Magnetic moments of BaLuCr2O6 (P1)

The starting structure is that of BaTbMn2O6 (Cmmm), with Mn replaced by Cr, and Tb replaced by Lu. With the Lu_3 pseudopotential, Lu's bonds to O and F come out up to about 1% shorter than in all-electron runs with the same functional, and volumes up to 4% smaller.

Method
VASP relaxed the atoms and the lattice in PBE+U, with PBE PAW potentials (O, Cr_pv, Ba_sv_GW, Lu_3), a 520 eV cutoff, Gaussian smearing of 0.05 eV, U = 3.7 eV on Cr d and 4×4×3 k-points along the computed cell's own vectors. r2SCAN was run once at that geometry, with no U, from the same starting spins. Its potential for Cr has the 3p shell in the core. The spins are collinear and spin–orbit coupling is left out, so no moment has an orbital part. An atom's moment is the part within a sphere round it, so the atoms' moments needn't add up to the cell's. In a test, such moments on V to Ni lay typically 0.2 to 0.4 μB from measured ordered moments. In a test, a search of spin orders like the one below ended with antiparallel spins for three in four known antiferromagnets, and with parallel ones for seven in eight ferromagnets.

Computing times, on virtual CPUs of a shared Intel Xeon server
Method | k-points | Work | Runs | Total CPU time
PBE+U (VASP) | 4×4×3 | 1 cell of 20 atoms, relaxed | 27 | 19 h
r2SCAN (VASP) | 4×4×3 | 1 cell of 20 atoms, fixed geometry | 1 | 74 min
A total includes any relaxation, mostly from another method's geometry, and further runs for band edges, spin states, other properties or references, whose cells and meshes can differ.

The PBE+U formation energy is against the pure elements, each relaxed by the same method but with no U on Cr. It includes the fitted corrections of Wang et al. (2021) that the Materials Project uses: −0.687 eV for each O and −1.999 eV for each Cr. In a test on known compounds, such values lay typically 0.05 eV per atom from measured enthalpies, and over 0.18 in one case of ten. It doesn't show whether the crystal is stable against other compounds.

Structure
The crystal is triclinic (P1). Its 20-atom cell in extended XYZ format, in Å:
20
Lattice="3.8447 -4.0022 -0.0024 3.8193 3.9781 -0.0065 -0.009 -0.0038 7.787" pbc="T T T"
O 2.175 1.961 2.325
O 2.109 0.006 7.696
O 1.47 -0.068 3.895
O 3.905 -0.426 2.401
O 6.267 0.093 3.864
O 5.352 1.941 2.146
O 3.757 -0.442 5.37
O 3.874 -3.699 5.91
O 2.146 1.956 5.427
O 5.563 -0.044 0.073
O 3.822 -3.7 1.851
O 5.312 1.96 5.629
Cr 5.716 -0.001 2.01
Cr 1.96 -0.042 2.011
Cr 1.944 -0.055 5.762
Cr 5.71 0.002 5.735
Ba 3.819 -1.995 7.775
Ba 3.782 2.098 7.778
Lu 4.064 -2.245 3.876
Lu 3.827 2.259 3.878

Spin moments in μB, in the same order of atoms:
PBE+U: −0.01 −0.04 −0.03 −0.09 −0.04 0.00 −0.09 −0.05 −0.01 −0.05 −0.04 0.00 2.19 2.87 2.20 2.88 −0.01 0.00 0.02 0.02
r2SCAN: 0.01 −0.02 −0.01 −0.10 −0.02 0.02 −0.10 −0.03 0.01 −0.03 −0.02 0.02 2.24 2.72 2.24 2.73 −0.01 0.00 0.03 0.02

Results
Property | Method and value
Net spin moment of the 20-atom cell | PBE+U gives 10.00 μB, r2SCAN gives 10.00 μB
Formation energy | PBE+U gives −2.822 eV/atom
Volume | PBE+U gives 11.91 Å³ per atom

In PBE+U the state given has parallel spins, and a gap at the computed k-points. Its spins started with sizes of 4 μB on Cr. The crystal was first relaxed from a start with parallel spins, and two other patterns of signs were then tried at that geometry. The first state was taken further. The nearest other had antiparallel spins that cancel, and lay 19 meV per atom of Cr above it. An order that wasn't tried may lie lower. While the symmetry was kept, the lowest of these states had partly filled d levels and no gap. So it was relaxed again with no symmetry, which lets the d orbitals fill otherwise. That lowered it by 25 meV per atom, and gave the structure and values here. The orders weren't compared again. Any distortions of under 0.02 Å were then averaged out. The crystal started in the space group Cmmm and ended in P1. That change may belong to this one state at 0 K, and need not be seen in a sample.